Trigonal Li4Ag3VO6 from first principles

The starting structure is that of Li7SbO6 (R3), with Sb replaced by V, and the Li on one of its sites replaced by Ag.

VASP relaxed the atoms and the lattice in PBE+U, with PBE PAW potentials (Li_sv, O, V_pv, Ag), a 520 eV cutoff, Gaussian smearing of 0.05 eV, U = 3.25 eV on V d and 5×5×5 k-points along the computed cell's own vectors. r2SCAN was run once at that geometry, with no U, from the same starting spins. The spins are collinear and spin–orbit coupling is left out, so no moment has an orbital part. An atom's moment is the part within a sphere round it, so the atoms' moments needn't add up to the cell's.

Computing times, on virtual CPUs of a shared Intel Xeon server
Method | k-points | Work | Runs | Total CPU time
PBE+U (VASP) | 5×5×5 | 1 cell of 14 atoms, relaxed | 16 | 5.6 h
r2SCAN (VASP) | 5×5×5 | 1 cell of 14 atoms, fixed geometry | 1 | 23 min
A total includes any relaxation, mostly from another method's geometry, and further runs for band edges, spin states, other properties or references, whose cells and meshes can differ.

A machine-learned potential finds that the relaxed structure, once disturbed, distorts and gains about 69 meV per atom or more. The atoms moved far, or the cell changed much in shape, as it relaxed. So its bonds may not be those of the starting structure. The PBE+U formation energy is against the pure elements, each relaxed by the same method but with no U on V. It includes the fitted corrections of Wang et al. (2021) that the Materials Project uses: −0.687 eV for each O and −1.700 eV for each V. In a test on known compounds, such values lay typically 0.05 eV per atom from measured enthalpies, and over 0.18 in one case of ten. It doesn't show whether the crystal is stable against other compounds.

The crystal is trigonal (R3). Its 14-atom cell in fractional coordinates:
a, b, c = 6.109, 6.109, 6.109 Å; α, β, γ = 63.87°, 63.87°, 63.87°
Li 0.5736 0.5736 0.5736
Li 0.0923 0.9898 0.5944
Li 0.5944 0.0923 0.9898
Li 0.9898 0.5944 0.0923
O 0.1632 0.8596 0.3338
O 0.8708 0.2305 0.7667
O 0.7667 0.8708 0.2305
O 0.8596 0.3338 0.1632
O 0.3338 0.1632 0.8596
O 0.2305 0.7667 0.8708
V 0.0521 0.0521 0.0521
Ag 0.5684 0.0473 0.5275
Ag 0.5275 0.5684 0.0473
Ag 0.0473 0.5275 0.5684

Spin moments in μB, in the same order of atoms:
PBE+U: 0.00 0.00 0.00 0.00 0.00 0.00 0.00 0.00 0.00 0.00 0.00 0.00 0.00 0.00
r2SCAN: 0.00 0.00 0.00 0.00 0.00 0.00 0.00 0.00 0.00 0.00 0.00 0.00 0.00 0.00

Net spin moment of the 14-atom cell: PBE+U gives 0.00 μB, r2SCAN gives 0.00 μB
Formation energy: PBE+U gives −1.521 eV/atom
Volume: PBE+U gives 12.50 Å³ per atom

In PBE+U the state given has no atom with a moment of 0.1 μB or more, and a gap at the computed k-points. Its spins started with sizes of 3 μB on V. The crystal was first relaxed from a start with parallel spins, and two other patterns of signs were then tried at that geometry. Both ended with much the same moments as the first. An order that wasn't tried may lie lower. The relaxation kept the symmetry of the atoms and their starting spins. Any distortions of under 0.02 Å were then averaged out.